Computed properties of TiW3Al2C2 (P3m1)

The starting structure is that of TiCr3Al2C2 (P3m1), with Cr replaced by W.

PBEsol: plane-wave DFT, gave the structure
PET-OMat-S: machine-learned potential, relaxed for itself

Computing times, on virtual CPUs of a shared Intel Xeon (Granite Rapids) server
Method | k-points | One run
PBEsol | 14×14×3 | 56 s on 1 CPU
r2SCAN | 14×14×3 | 41 s on 1 CPU
PET-OMat-S | n/a | under 1 s on 1 CPU
One run is the wall time to compute the 8-atom cell from scratch, at fixed geometry with those k-points, plus any analysis of its bands, orbitals and charges, which differs between methods.

The density of states is a broadened average over interpolated bands, and can be 20% or more from the value at the Fermi level itself. The formation energy's elemental references include diamond-cubic C.

The crystal is trigonal (P3m1). Its primitive cell in POSCAR format:
TiW3Al2C2
1.0
2.9905 0 0
-1.4953 2.5899 0
0 0 13.5253
C Al Ti W
2 2 1 3
Direct
0.3333 0.6667 0.5006
0.3333 0.6667 0.0005
0 0 0.25
0.6667 0.3333 0.7508
0 0 0.5857
0.6667 0.3333 0.4114
0.6667 0.3333 0.0908
0 0 0.9101

At 0 K, PBEsol finds no imaginary vibration at the zone centre.

Formation energy (eV/atom): PBEsol gives −0.282, PET-OMat-S gives −0.257
Volume per atom (Å³): PBEsol gives 13.09, PET-OMat-S gives 13.49
Bulk modulus (GPa): PBEsol gives 200, PET-OMat-S gives 184
Density of states at E_F (states/eV per atom): PBEsol gives 0.41
Shear modulus (GPa): PBEsol gives 122, PET-OMat-S gives 101
Highest phonon at Γ (cm⁻¹): PBEsol gives 709, PET-OMat-S gives 660

It has no band gap in PBEsol, and the states at the Fermi level are mainly W d.